Crystal record: Ni3Al5 (P4/mmm)

The starting structure is that of Ti3Al5 (P4/mmm), with Ti replaced by Ni.

The geometry is from PBEsol (VASP, 450 eV cutoff) under symmetry constraints. Values from the machine-learned potential MACE-MPA-0 follow a separate relaxation.

Computing times, on virtual CPUs of a shared server
Method | k-points | One run
PBEsol (VASP) | 11×11×6 | 2 min on 1 CPU
r2SCAN (VASP) | 11×11×6 | 4.7 min on 2 CPUs
MACE-MPA-0 | n/a | under 1 s on 1 CPU
One run is the wall time to compute the 8-atom cell from scratch, at fixed geometry with those k-points, plus any analysis of its bands, orbitals and charges, which differs between methods.

The density of states is a broadened average over interpolated bands, and can be 20% or more from the value at the Fermi level itself. The properties listed below are for a state with no moment on Ni.

Method | Formation energy (eV/atom) | Bulk modulus (GPa) | Density of states within 0.4 eV of E_F (states/eV per atom) | Shear modulus (GPa)
PBEsol | −0.443 | 142 | 0.31 | 54
MACE-MPA-0 | −0.424 | 128 | n/a | 44

The force field EAM disagrees on the bulk modulus, giving 91 GPa.

At 0 K, PBEsol finds no imaginary vibration at the zone centre.

data_Ni3Al5
_symmetry_space_group_name_H-M 'P4/mmm'
_symmetry_Int_Tables_number 123
_cell_length_a 3.839
_cell_length_b 3.839
_cell_length_c 6.907
_cell_angle_alpha 90
_cell_angle_beta 90
_cell_angle_gamma 90
loop_
_atom_site_label
_atom_site_fract_x
_atom_site_fract_y
_atom_site_fract_z
Al1 0 0.5 0.2722
Al2 0 0 0
Ni1 0 0 0.5
Ni2 0.5 0.5 0
Ni3 0.5 0.5 0.5